Ti4MoCo5 (P4/mmm)

Ti4MoCo5 was built from Ti4NbCo5 (P4/mmm) by replacing Nb by Mo.

Our DFT code relaxed the cell in PBEsol, with our DFT code's soft PAW datasets, plane waves to 420 eV, Gaussian smearing of 0.1 eV. That geometry also served for r2SCAN (VASP). A copy was also relaxed with the machine-learned potential SevenNet-0.

Computing times, on virtual CPUs of a shared Intel Xeon server
Method | k-points | One run
PBEsol (our DFT code) | 10×10×2 | 2.2 min on 2 CPUs
r2SCAN (VASP) | 10×10×2 | not given
MS-B86bl (VASP) | 10×10×2 | not given
SevenNet-0 | n/a | under 1 s on 1 CPU
One run is the wall time to compute the 10-atom cell from scratch, at fixed geometry with those k-points, plus any analysis of its bands, orbitals and charges, which differs between methods.

A machine-learned potential finds that this structure, once disturbed, distorts and gains at least 9 meV per atom. The density of states is a broadened average over interpolated bands, and can be 20% or more from the value at the Fermi level itself. Bulk Ti4MoCo5 was computed with parallel spins. At its relaxed geometry under PBEsol, one antiparallel start ends within 15 meV per magnetic atom, so the true order is left open.

The crystal is tetragonal (P4/mmm). Its primitive cell in POSCAR format:
Ti4MoCo5
1.0
2.831 0 0
0 2.831 0
0 0 15.6806
Ti Co Mo
4 5 1
Direct
0 0 0.2028
0 0 0.7972
0 0 0.4009
0 0 0.5991
0.5 0.5 0.5
0.5 0.5 0.1114
0.5 0.5 0.8886
0.5 0.5 0.2986
0.5 0.5 0.7014
0 0 0

Formation energy (eV/atom): PBEsol gives −0.290, SevenNet-0 gives −0.310
Spin moment per atom (μB): PBEsol gives 0.05, r2SCAN gives 0.50
Volume per atom (Å³): PBEsol gives 12.57, SevenNet-0 gives 13.11
Density of states at E_F (states/eV per atom): PBEsol gives 1.07, r2SCAN gives 0.67

It has no band gap in PBEsol, and the states at the Fermi level are mainly Co d and Ti d. PBEsol in the program GPAW has no result, as it didn't converge within the allowed steps. The hybrid HSE06 in our DFT code has no result, as its electronic state failed the program's own checks.

At 0 K, SevenNet-0 finds it unstable against strain.